VCrP (P-31m)

VCrP was built from Cr2N (P-31m) by making a 2 + 2 superlattice of Cr and V (0001) planes, then replacing N by P.

How was it computed?
Our DFT code relaxed the cell in r2SCAN, with our DFT code's soft PAW datasets, plane waves to 500 eV, Gaussian smearing of 0.1 eV. A copy was also relaxed with the hybrid HSE06 (our DFT code).

Computing times, on virtual CPUs of a shared AMD EPYC server
Method | k-points | One run
r2SCAN (our DFT code) | 7×7×3 | 70 s on 1 CPU
r2SCAN (VASP) | 7×7×3 | not given
mBEEF (VASP) | 7×7×3 | not given
r2SCAN+rVV10 (our DFT code) | 7×7×3 | 50 s on 1 CPU
HSE06 (our DFT code) | 7×7×3 | 60 s on 8 CPUs
PBEsol+DMFT (w2dynamics) | 8×8×4 | not given
One run is the wall time to compute the 18-atom cell from scratch, at fixed geometry with those k-points, plus any analysis of its bands, orbitals and charges, which differs between methods. DMFT's k-points and times are for primitive cells, which can have fewer atoms, and one run covers its bands and all the iterations of its loop.

The properties listed below are for a state with no moment on Cr. The formation energy's elemental references include orthorhombic P. HSE06 tends to make a metal's bands too wide and its moments too large, so a GGA is often nearer to measurement. The density of states is a broadened average over interpolated bands, and can be 20% or more from the value at the Fermi level itself.

Where are the atoms?
The crystal is trigonal (P-31m). Its primitive cell in fractional coordinates:
a, b, c = 5.521, 5.521, 9.66 Å; α, β, γ = 90°, 90°, 120°
P 0 0 0.9539
P 0 0 0.5461
P 0.3333 0.6667 0.25
P 0.3333 0.6667 0.75
P 0.6667 0.3333 0.25
P 0.6667 0.3333 0.75
V 0 0.3638 0.0903
V 0 0.6362 0.4097
V 0.6362 0.6362 0.0903
V 0.3638 0.3638 0.4097
V 0.3638 0 0.0903
V 0.6362 0 0.4097
Cr 0 0.4122 0.5913
Cr 0 0.5878 0.9087
Cr 0.5878 0.5878 0.5913
Cr 0.4122 0.4122 0.9087
Cr 0.4122 0 0.5913
Cr 0.5878 0 0.9087

What does the calculation predict?
Formation energy (eV/atom): r2SCAN gives −0.181, HSE06 gives 0.051
Volume per atom (Å³): r2SCAN gives 14.17, HSE06 gives 13.76
Density of states within 0.4 eV of E_F (states/eV per atom): r2SCAN gives 0.53, HSE06 gives 0.36

It has no band gap in r2SCAN, and the states at the Fermi level are mainly Cr d and V d. It has none in HSE06 either. The machine-learned potential SevenNet-l3i5 disagrees on the formation energy, giving −0.329 eV/atom. Dynamical mean-field theory (PBEsol+DMFT in w2dynamics; U = 5.7 eV and J = 0.7 eV on Cr d; U = 5.8 eV and J = 0.64 eV on V d; a static U of 2 eV on P p) describes the paramagnet at 600 K. Such results depend on U and J, and some true Mott insulators stay metals. The paramagnet is a Fermi liquid. It has a mass enhancement of 1.3 and no large unscreened d moment.

What is known of its stability?
At 0 K, PBEsol in our DFT code finds no imaginary vibration at the zone centre, though the machine-learned potential SevenNet-l3i5 finds it unstable against strain.